Relaxed structures: ZnSnO3

The amount of Al in ZnSnO3 was varied, by putting it in place of one Sn atom in cells of 40 and 20 atoms. In each cell the atoms and the lattice relaxed.

Al substituting for Sn in ZnSnO3 (P2/c), 12.5% Al, spin-polarized, relaxed in PBE:
40
Lattice="-5.2643 -0.1656 -5.4019 5.2656 -0.1604 -5.4028 -0.0038 -7.9937 -0.0891" pbc="T T T"
O 0.486 -3.015 -10.256
O 0.259 -0.287 -9.42
O 0.472 -5.581 -8.784
O -2.051 -7.158 -8.749
Zn 1.31 -3.578 -8.366
Sn -1.306 -1.296 -8.245
Sn 1.366 -7.182 -7.99
Zn -1.361 -4.992 -8.034
O -0.461 -2.939 -7.524
O -3.208 -1.362 -7.471
O 2.178 -1.216 -7.468
O -2.897 -4.233 -6.894
O 2.369 -4.231 -6.857
O -0.243 -0.227 -6.713
O -0.509 -5.512 -6.083
O -3.237 -7.096 -6.048
O 2.003 -7.011 -5.994
Zn -1.282 -3.529 -5.651
Zn 3.948 -3.406 -5.736
Sn 1.315 -1.229 -5.56
Sn -3.897 -1.203 -5.508
Sn 3.958 -7.112 -5.338
Zn -3.946 -4.881 -5.334
Zn 1.354 -4.886 -5.287
Sn -1.305 -7.136 -5.227
O 0.518 -2.902 -4.861
O 3.233 -1.232 -4.791
O -2.04 -1.162 -4.608
O -2.424 -4.139 -4.191
O 2.922 -4.104 -4.18
O 0.231 -0.196 -3.981
O 0.494 -5.391 -3.408
O -1.983 -6.873 -3.287
Zn 1.212 -3.322 -2.906
Al -1.33 -1.085 -2.79
Sn 1.256 -7.05 -2.607
Zn -1.337 -4.754 -2.646
O -0.621 -2.652 -2.226
O -0.29 -0.089 -1.365
O -0.465 -5.321 -0.716

Al substituting for Sn in ZnSnO3 (P2/c), 25% Al, spin-polarized, relaxed in PBE:
20
Lattice="-5.2058 -0.002 -0.0012 -0.001 -0.1979 -5.3239 -0.0028 -8.029 -0.1394" pbc="T T T"
Zn -3.896 -4.999 -5.272
Sn -1.294 -7.241 -5.245
O -4.711 -2.958 -4.845
O -2.031 -1.187 -4.51
O -2.358 -4.111 -4.189
O -4.981 -0.243 -3.894
O -4.696 -5.462 -3.395
O -1.979 -6.882 -3.307
Zn -4.001 -3.381 -2.941
Zn -1.349 -4.901 -2.667
Al -1.278 -1.118 -2.741
Sn -3.892 -7.136 -2.616
O -0.566 -2.694 -2.205
O -3.002 -1.1 -1.99
O -2.881 -4.094 -1.505
O -0.277 -0.13 -1.321
O -0.515 -5.375 -0.737
O -3.243 -6.891 -0.629
Zn -1.276 -3.298 -0.389
Sn -3.867 -1.059 -0.107
